Relaxed structures: C4Cl4S3

Biaxial strain was applied to C4Cl4S3 in the (001) plane. Positive strain is tensile. The atoms and the rest of the lattice relaxed, so that the only stress is the imposed one.

C4Cl4S3 (P-1), relaxed in HSE06+D3 (VASP):
{"group": "P-1", "cell": {"a": 7.874, "b": 8.061, "c": 8.76, "alpha": 108.72, "beta": 104.19, "gamma": 97.16}, "sites": [["C", "2i", 0.2274, 0.9319, 0.8802], ["C", "2i", 0.2755, 0.0381, 0.1864], ["C", "2i", 0.3051, 0.1121, 0.9563], ["C", "2i", 0.3333, 0.1746, 0.1368], ["Cl", "2i", 0.1504, 0.3383, 0.7793], ["Cl", "2i", 0.1712, 0.8026, 0.6738], ["Cl", "2i", 0.2391, 0.5234, 0.2676], ["Cl", "2i", 0.2834, 0.0492, 0.3831], ["S", "2i", 0.1885, 0.8368, 0.0207], ["S", "2i", 0.3723, 0.2429, 0.8502], ["S", "2i", 0.4407, 0.3882, 0.2794]]}

C4Cl4S3 (P-1), relaxed in r2SCAN+rVV10 (our DFT code):
{"group": "P-1", "cell": {"a": 7.457, "b": 7.833, "c": 8.55, "alpha": 109.08, "beta": 103.3, "gamma": 97.31}, "sites": [["C", "2i", 0.2241, 0.9227, 0.8753], ["C", "2i", 0.2738, 0.0322, 0.1902], ["C", "2i", 0.3112, 0.1077, 0.9547], ["C", "2i", 0.3402, 0.1718, 0.1395], ["Cl", "2i", 0.1441, 0.3385, 0.7722], ["Cl", "2i", 0.1654, 0.7904, 0.6622], ["Cl", "2i", 0.2397, 0.5346, 0.2705], ["Cl", "2i", 0.2808, 0.0464, 0.3932], ["S", "2i", 0.177, 0.8236, 0.0187], ["S", "2i", 0.3846, 0.2437, 0.8474], ["S", "2i", 0.4547, 0.3913, 0.286]]}

C4Cl4S3 (P-1), -1.5% biaxial strain in the (001) plane, relaxed in HSE06+D3 (VASP):
{"group": "P-1", "cell": {"a": 7.756, "b": 7.944, "c": 8.796, "alpha": 108.78, "beta": 103.48, "gamma": 97.34}, "sites": [["C", "2i", 0.2272, 0.9302, 0.8826], ["C", "2i", 0.2754, 0.0364, 0.187], ["C", "2i", 0.3068, 0.1127, 0.9585], ["C", "2i", 0.335, 0.1752, 0.1378], ["Cl", "2i", 0.15, 0.3382, 0.7797], ["Cl", "2i", 0.1708, 0.8003, 0.6773], ["Cl", "2i", 0.2385, 0.5274, 0.2721], ["Cl", "2i", 0.2829, 0.0474, 0.3826], ["S", "2i", 0.1863, 0.8329, 0.022], ["S", "2i", 0.3761, 0.2458, 0.853], ["S", "2i", 0.4435, 0.3914, 0.2797]]}

C4Cl4S3 (P-1), -1.5% biaxial strain in the (001) plane, relaxed in rVV10 (our DFT code):
{"group": "P-1", "cell": {"a": 7.38, "b": 7.695, "c": 8.568, "alpha": 108.96, "beta": 103.3, "gamma": 97.69}, "sites": [["C", "2i", 0.2181, 0.914, 0.8759], ["C", "2i", 0.2714, 0.0273, 0.1927], ["C", "2i", 0.3095, 0.1032, 0.9553], ["C", "2i", 0.3403, 0.1694, 0.1409], ["Cl", "2i", 0.1406, 0.3401, 0.7676], ["Cl", "2i", 0.1568, 0.7786, 0.6612], ["Cl", "2i", 0.2391, 0.5431, 0.2761], ["Cl", "2i", 0.2791, 0.0448, 0.3978], ["S", "2i", 0.1694, 0.8122, 0.0205], ["S", "2i", 0.3871, 0.2416, 0.8473], ["S", "2i", 0.4599, 0.394, 0.2881]]}

C4Cl4S3 (P-1), -1.5% biaxial strain in the (001) plane, relaxed in r2SCAN+D3(BJ) (our DFT code):
{"group": "P-1", "cell": {"a": 7.408, "b": 7.755, "c": 8.621, "alpha": 109.37, "beta": 102.7, "gamma": 97.27}, "sites": [["C", "2i", 0.2224, 0.9204, 0.8772], ["C", "2i", 0.2748, 0.0306, 0.1897], ["C", "2i", 0.3107, 0.1071, 0.9558], ["C", "2i", 0.3411, 0.1716, 0.1393], ["Cl", "2i", 0.1417, 0.3336, 0.7693], ["Cl", "2i", 0.1615, 0.7877, 0.6657], ["Cl", "2i", 0.2412, 0.5384, 0.2731], ["Cl", "2i", 0.2834, 0.0451, 0.3912], ["S", "2i", 0.1759, 0.8202, 0.0195], ["S", "2i", 0.3846, 0.2435, 0.8488], ["S", "2i", 0.4565, 0.393, 0.2847]]}

C4Cl4S3 (P-1), -1.5% biaxial strain in the (001) plane, relaxed in r2SCAN+rVV10 (our DFT code):
{"group": "P-1", "cell": {"a": 7.342, "b": 7.716, "c": 8.576, "alpha": 109.28, "beta": 102.58, "gamma": 97.27}, "sites": [["C", "2i", 0.2217, 0.9199, 0.877], ["C", "2i", 0.2736, 0.0296, 0.1908], ["C", "2i", 0.312, 0.1069, 0.9562], ["C", "2i", 0.342, 0.1711, 0.1403], ["Cl", "2i", 0.1425, 0.3351, 0.7692], ["Cl", "2i", 0.1611, 0.7876, 0.6644], ["Cl", "2i", 0.2406, 0.5387, 0.2741], ["Cl", "2i", 0.2817, 0.0442, 0.3932], ["S", "2i", 0.1728, 0.819, 0.0195], ["S", "2i", 0.3879, 0.2444, 0.8492], ["S", "2i", 0.4585, 0.3929, 0.2865]]}

C4Cl4S3 (P-1), -0.75% biaxial strain in the (001) plane, relaxed in HSE06+D3 (VASP):
{"group": "P-1", "cell": {"a": 7.815, "b": 8.003, "c": 8.813, "alpha": 109.0, "beta": 104.1, "gamma": 97.34}, "sites": [["C", "2i", 0.2266, 0.9301, 0.8806], ["C", "2i", 0.2766, 0.0382, 0.1858], ["C", "2i", 0.3058, 0.1121, 0.9567], ["C", "2i", 0.3352, 0.1757, 0.1365], ["Cl", "2i", 0.1485, 0.3369, 0.7798], ["Cl", "2i", 0.1692, 0.7992, 0.6748], ["Cl", "2i", 0.2404, 0.5266, 0.2698], ["Cl", "2i", 0.2852, 0.0505, 0.3817], ["S", "2i", 0.1874, 0.8347, 0.0204], ["S", "2i", 0.3731, 0.2436, 0.8511], ["S", "2i", 0.444, 0.3917, 0.2789]]}

C4Cl4S3 (P-1), -0.75% biaxial strain in the (001) plane, relaxed in rVV10 (our DFT code):
{"group": "P-1", "cell": {"a": 7.436, "b": 7.752, "c": 8.57, "alpha": 109.04, "beta": 103.84, "gamma": 97.69}, "sites": [["C", "2i", 0.2184, 0.9147, 0.8746], ["C", "2i", 0.2722, 0.0296, 0.1922], ["C", "2i", 0.3086, 0.1032, 0.954], ["C", "2i", 0.3399, 0.1703, 0.1401], ["Cl", "2i", 0.1402, 0.3418, 0.7699], ["Cl", "2i", 0.1566, 0.7781, 0.6596], ["Cl", "2i", 0.2407, 0.543, 0.2736], ["Cl", "2i", 0.2801, 0.0478, 0.3976], ["S", "2i", 0.1714, 0.8146, 0.0198], ["S", "2i", 0.3843, 0.2404, 0.8458], ["S", "2i", 0.4595, 0.3944, 0.2874]]}

C4Cl4S3 (P-1), -0.75% biaxial strain in the (001) plane, relaxed in r2SCAN+D3(BJ) (our DFT code):
{"group": "P-1", "cell": {"a": 7.464, "b": 7.813, "c": 8.602, "alpha": 109.22, "beta": 103.06, "gamma": 97.27}, "sites": [["C", "2i", 0.2237, 0.9221, 0.8763], ["C", "2i", 0.2748, 0.0319, 0.1895], ["C", "2i", 0.3105, 0.1078, 0.955], ["C", "2i", 0.3402, 0.172, 0.1389], ["Cl", "2i", 0.1428, 0.3364, 0.7711], ["Cl", "2i", 0.1639, 0.7897, 0.6645], ["Cl", "2i", 0.2409, 0.5364, 0.2713], ["Cl", "2i", 0.2826, 0.0459, 0.3912], ["S", "2i", 0.1778, 0.8227, 0.019], ["S", "2i", 0.3832, 0.2435, 0.8478], ["S", "2i", 0.4546, 0.392, 0.2846]]}

C4Cl4S3 (P-1), -0.75% biaxial strain in the (001) plane, relaxed in r2SCAN+rVV10 (our DFT code):
{"group": "P-1", "cell": {"a": 7.398, "b": 7.773, "c": 8.555, "alpha": 109.1, "beta": 102.85, "gamma": 97.26}, "sites": [["C", "2i", 0.2232, 0.9216, 0.8762], ["C", "2i", 0.2734, 0.0303, 0.1905], ["C", "2i", 0.3118, 0.1074, 0.9556], ["C", "2i", 0.3409, 0.171, 0.14], ["Cl", "2i", 0.1438, 0.3369, 0.7702], ["Cl", "2i", 0.1639, 0.7898, 0.6634], ["Cl", "2i", 0.2395, 0.5358, 0.2722], ["Cl", "2i", 0.2805, 0.044, 0.3931], ["S", "2i", 0.1749, 0.8211, 0.019], ["S", "2i", 0.3868, 0.2445, 0.8486], ["S", "2i", 0.456, 0.3913, 0.2864]]}

C4Cl4S3 (P-1), +0.75% biaxial strain in the (001) plane, relaxed in HSE06+D3 (VASP):
{"group": "P-1", "cell": {"a": 7.933, "b": 8.126, "c": 8.775, "alpha": 108.91, "beta": 104.76, "gamma": 97.34}, "sites": [["C", "2i", 0.2279, 0.9317, 0.8786], ["C", "2i", 0.2767, 0.0405, 0.1856], ["C", "2i", 0.3046, 0.1117, 0.9547], ["C", "2i", 0.3334, 0.1756, 0.1356], ["Cl", "2i", 0.1498, 0.3367, 0.7797], ["Cl", "2i", 0.1718, 0.8009, 0.672], ["Cl", "2i", 0.2386, 0.5209, 0.2664], ["Cl", "2i", 0.2849, 0.0535, 0.3826], ["S", "2i", 0.1903, 0.8387, 0.0198], ["S", "2i", 0.3698, 0.2408, 0.8481], ["S", "2i", 0.4404, 0.3895, 0.2782]]}

C4Cl4S3 (P-1), +0.75% biaxial strain in the (001) plane, relaxed in rVV10 (our DFT code):
{"group": "P-1", "cell": {"a": 7.549, "b": 7.871, "c": 8.518, "alpha": 108.49, "beta": 104.69, "gamma": 97.69}, "sites": [["C", "2i", 0.2215, 0.9184, 0.8729], ["C", "2i", 0.2719, 0.0314, 0.1918], ["C", "2i", 0.3077, 0.1046, 0.9523], ["C", "2i", 0.3374, 0.1706, 0.1393], ["Cl", "2i", 0.1427, 0.3475, 0.773], ["Cl", "2i", 0.1621, 0.783, 0.6574], ["Cl", "2i", 0.2374, 0.5369, 0.2694], ["Cl", "2i", 0.2782, 0.048, 0.3978], ["S", "2i", 0.1762, 0.8194, 0.0193], ["S", "2i", 0.3812, 0.2406, 0.8435], ["S", "2i", 0.4542, 0.3915, 0.2871]]}

C4Cl4S3 (P-1), +0.75% biaxial strain in the (001) plane, relaxed in r2SCAN+D3(BJ) (our DFT code):
{"group": "P-1", "cell": {"a": 7.577, "b": 7.932, "c": 8.58, "alpha": 109.07, "beta": 103.77, "gamma": 97.27}, "sites": [["C", "2i", 0.226, 0.925, 0.8746], ["C", "2i", 0.2754, 0.0346, 0.1888], ["C", "2i", 0.3097, 0.1086, 0.9533], ["C", "2i", 0.3387, 0.1728, 0.1381], ["Cl", "2i", 0.1442, 0.3391, 0.7735], ["Cl", "2i", 0.1678, 0.7928, 0.6623], ["Cl", "2i", 0.24, 0.5321, 0.2677], ["Cl", "2i", 0.2823, 0.0484, 0.391], ["S", "2i", 0.1821, 0.8273, 0.0181], ["S", "2i", 0.38, 0.2426, 0.8459], ["S", "2i", 0.4511, 0.3903, 0.2841]]}

C4Cl4S3 (P-1), +0.75% biaxial strain in the (001) plane, relaxed in r2SCAN+rVV10 (our DFT code):
{"group": "P-1", "cell": {"a": 7.509, "b": 7.892, "c": 8.539, "alpha": 108.98, "beta": 103.6, "gamma": 97.26}, "sites": [["C", "2i", 0.2256, 0.9244, 0.8745], ["C", "2i", 0.274, 0.0332, 0.1898], ["C", "2i", 0.3111, 0.1083, 0.954], ["C", "2i", 0.3394, 0.172, 0.1391], ["Cl", "2i", 0.1451, 0.3397, 0.773], ["Cl", "2i", 0.1678, 0.7927, 0.6613], ["Cl", "2i", 0.2389, 0.5319, 0.2685], ["Cl", "2i", 0.2802, 0.0467, 0.3927], ["S", "2i", 0.179, 0.8259, 0.018], ["S", "2i", 0.3835, 0.2436, 0.8468], ["S", "2i", 0.4526, 0.39, 0.2859]]}

C4Cl4S3 (P-1), +1.5% biaxial strain in the (001) plane, relaxed in HSE06+D3 (VASP):
{"group": "P-1", "cell": {"a": 7.992, "b": 8.186, "c": 8.762, "alpha": 108.84, "beta": 105.11, "gamma": 97.34}, "sites": [["C", "2i", 0.2283, 0.9324, 0.8782], ["C", "2i", 0.2769, 0.0413, 0.1858], ["C", "2i", 0.3039, 0.1113, 0.9541], ["C", "2i", 0.3327, 0.1753, 0.1354], ["Cl", "2i", 0.1507, 0.3367, 0.7803], ["Cl", "2i", 0.1727, 0.8018, 0.6712], ["Cl", "2i", 0.2377, 0.5175, 0.2654], ["Cl", "2i", 0.2849, 0.0546, 0.3833], ["S", "2i", 0.1917, 0.8404, 0.0199], ["S", "2i", 0.3684, 0.2391, 0.847], ["S", "2i", 0.4389, 0.3881, 0.278]]}

C4Cl4S3 (P-1), +1.5% biaxial strain in the (001) plane, relaxed in rVV10 (our DFT code):
{"group": "P-1", "cell": {"a": 7.605, "b": 7.93, "c": 8.512, "alpha": 108.42, "beta": 105.18, "gamma": 97.7}, "sites": [["C", "2i", 0.2226, 0.9197, 0.872], ["C", "2i", 0.2725, 0.0331, 0.1914], ["C", "2i", 0.3072, 0.1051, 0.9513], ["C", "2i", 0.3366, 0.1713, 0.1387], ["Cl", "2i", 0.1432, 0.3487, 0.7741], ["Cl", "2i", 0.1638, 0.7842, 0.6563], ["Cl", "2i", 0.2368, 0.5351, 0.2675], ["Cl", "2i", 0.2785, 0.0499, 0.3977], ["S", "2i", 0.1787, 0.8218, 0.019], ["S", "2i", 0.3792, 0.2401, 0.8423], ["S", "2i", 0.4526, 0.3913, 0.2867]]}

C4Cl4S3 (P-1), +1.5% biaxial strain in the (001) plane, relaxed in r2SCAN+D3(BJ) (our DFT code):
{"group": "P-1", "cell": {"a": 7.633, "b": 7.991, "c": 8.574, "alpha": 109.02, "beta": 104.13, "gamma": 97.27}, "sites": [["C", "2i", 0.2272, 0.9263, 0.8738], ["C", "2i", 0.2758, 0.0359, 0.1885], ["C", "2i", 0.3094, 0.109, 0.9526], ["C", "2i", 0.338, 0.1732, 0.1376], ["Cl", "2i", 0.1447, 0.3397, 0.7743], ["Cl", "2i", 0.1698, 0.7942, 0.6613], ["Cl", "2i", 0.2394, 0.5299, 0.2661], ["Cl", "2i", 0.2823, 0.0498, 0.3909], ["S", "2i", 0.1843, 0.8296, 0.0177], ["S", "2i", 0.3784, 0.2421, 0.845], ["S", "2i", 0.4495, 0.3897, 0.2839]]}

C4Cl4S3 (P-1), +1.5% biaxial strain in the (001) plane, relaxed in r2SCAN+rVV10 (our DFT code):
{"group": "P-1", "cell": {"a": 7.565, "b": 7.951, "c": 8.54, "alpha": 109.02, "beta": 104.05, "gamma": 97.26}, "sites": [["C", "2i", 0.2267, 0.9254, 0.8735], ["C", "2i", 0.2751, 0.0352, 0.1893], ["C", "2i", 0.3107, 0.1086, 0.953], ["C", "2i", 0.3391, 0.1729, 0.1384], ["Cl", "2i", 0.1449, 0.3401, 0.7739], ["Cl", "2i", 0.1691, 0.7933, 0.66], ["Cl", "2i", 0.2392, 0.5307, 0.2666], ["Cl", "2i", 0.2812, 0.0494, 0.3925], ["S", "2i", 0.1817, 0.8282, 0.0174], ["S", "2i", 0.3815, 0.2429, 0.8457], ["S", "2i", 0.4518, 0.3902, 0.2854]]}

C4Cl4S3 (P-1), +1.5% biaxial strain in the (001) plane, other dimensions held, relaxed in HSE06+D3 (VASP):
{"group": "P-1", "cell": {"a": 7.992, "b": 8.187, "c": 8.827, "alpha": 109.22, "beta": 104.5, "gamma": 97.34}, "sites": [["C", "2i", 0.2291, 0.934, 0.8792], ["C", "2i", 0.278, 0.0419, 0.1848], ["C", "2i", 0.305, 0.1129, 0.9554], ["C", "2i", 0.3338, 0.1764, 0.1355], ["Cl", "2i", 0.1502, 0.3343, 0.7808], ["Cl", "2i", 0.1729, 0.8041, 0.6732], ["Cl", "2i", 0.2401, 0.5202, 0.2656], ["Cl", "2i", 0.2865, 0.0544, 0.3807], ["S", "2i", 0.1921, 0.8413, 0.0192], ["S", "2i", 0.3695, 0.2414, 0.85], ["S", "2i", 0.4398, 0.3891, 0.2779]]}

C4Cl4S3 (P-1), +1.5% biaxial strain in the (001) plane, other dimensions held, relaxed in rVV10 (our DFT code):
{"group": "P-1", "cell": {"a": 7.605, "b": 7.931, "c": 8.545, "alpha": 108.74, "beta": 104.19, "gamma": 97.7}, "sites": [["C", "2i", 0.2236, 0.9199, 0.8736], ["C", "2i", 0.2722, 0.0321, 0.1914], ["C", "2i", 0.3076, 0.1051, 0.9526], ["C", "2i", 0.3362, 0.1707, 0.1391], ["Cl", "2i", 0.1437, 0.3453, 0.7734], ["Cl", "2i", 0.166, 0.7851, 0.6588], ["Cl", "2i", 0.2361, 0.535, 0.2684], ["Cl", "2i", 0.278, 0.0479, 0.3966], ["S", "2i", 0.179, 0.8213, 0.0195], ["S", "2i", 0.3803, 0.2404, 0.8442], ["S", "2i", 0.4508, 0.3905, 0.2863]]}

C4Cl4S3 (P-1), +1.5% biaxial strain in the (001) plane, other dimensions held, relaxed in r2SCAN+D3(BJ) (our DFT code):
{"group": "P-1", "cell": {"a": 7.633, "b": 7.993, "c": 8.611, "alpha": 109.35, "beta": 103.55, "gamma": 97.27}, "sites": [["C", "2i", 0.2277, 0.9263, 0.8746], ["C", "2i", 0.2762, 0.0361, 0.1881], ["C", "2i", 0.3097, 0.1091, 0.9532], ["C", "2i", 0.3382, 0.1735, 0.1375], ["Cl", "2i", 0.1443, 0.337, 0.7743], ["Cl", "2i", 0.1705, 0.7941, 0.6628], ["Cl", "2i", 0.24, 0.531, 0.2667], ["Cl", "2i", 0.2832, 0.0499, 0.3898], ["S", "2i", 0.1848, 0.8296, 0.0178], ["S", "2i", 0.3787, 0.2421, 0.846], ["S", "2i", 0.4493, 0.3902, 0.2832]]}

C4Cl4S3 (P-1), +1.5% biaxial strain in the (001) plane, other dimensions held, relaxed in r2SCAN+rVV10 (our DFT code):
{"group": "P-1", "cell": {"a": 7.565, "b": 7.952, "c": 8.577, "alpha": 109.37, "beta": 103.49, "gamma": 97.26}, "sites": [["C", "2i", 0.2268, 0.9251, 0.8741], ["C", "2i", 0.2757, 0.0354, 0.1889], ["C", "2i", 0.3109, 0.1085, 0.9533], ["C", "2i", 0.3395, 0.173, 0.1382], ["Cl", "2i", 0.1439, 0.3366, 0.7734], ["Cl", "2i", 0.1691, 0.7928, 0.6613], ["Cl", "2i", 0.2401, 0.5319, 0.2671], ["Cl", "2i", 0.2826, 0.0497, 0.3915], ["S", "2i", 0.182, 0.8281, 0.0176], ["S", "2i", 0.3813, 0.2424, 0.8461], ["S", "2i", 0.4519, 0.3906, 0.2845]]}
